Relaxed structures: GeBiSbTe4

One point defect at a time was put into GeBiSbTe4: Bi vacancy; Te-on-Bi antisite. The perfect cell has 28 atoms. Its lattice was held, and the atoms relaxed.

A neutral Bi vacancy in GeBiSbTe4 (R3m), 28-atom cell, relaxed in rev-vdW-DF2 (VASP):
{"group": "R3m", "cell": {"a": 8.631, "c": 41.532}, "sites": [["Bi", "9b", 0.1701, 0.3401, 0.402], ["Ge", "3a", 0, 0, 0.9257], ["Ge", "9b", 0.1688, 0.3375, 0.2656], ["Sb", "3a", 0, 0, 0.4965], ["Sb", "9b", 0.0013, 0.5007, 0.5043], ["Te", "3a", 0, 0, 0.2138], ["Te", "3a", 0, 0, 0.361], ["Te", "3a", 0, 0, 0.6357], ["Te", "3a", 0, 0, 0.7903], ["Te", "9b", 0.0008, 0.5004, 0.6306], ["Te", "9b", 0.0016, 0.5008, 0.2129], ["Te", "9b", 0.0045, 0.5023, 0.7902], ["Te", "9b", 0.1746, 0.3492, 0.696]]}

A neutral Te-on-Bi antisite in GeBiSbTe4 (R3m), 28-atom cell, relaxed in rev-vdW-DF2 (VASP):
{"group": "R3m", "cell": {"a": 8.631, "c": 41.532}, "sites": [["Bi", "9b", 0.0006, 0.5003, 0.0725], ["Ge", "3a", 0, 0, 0.9281], ["Ge", "9b", 0.0006, 0.5003, 0.9304], ["Sb", "3a", 0, 0, 0.5005], ["Sb", "9b", 0.0019, 0.501, 0.5048], ["Te", "3a", 0, 0, 0.0696], ["Te", "3a", 0, 0, 0.2133], ["Te", "3a", 0, 0, 0.3627], ["Te", "3a", 0, 0, 0.6333], ["Te", "3a", 0, 0, 0.7906], ["Te", "9b", 0.0015, 0.5008, 0.212], ["Te", "9b", 0.0034, 0.5017, 0.7893], ["Te", "9b", 0.0044, 0.5022, 0.3618], ["Te", "9b", 0.1667, 0.3334, 0.9632]]}
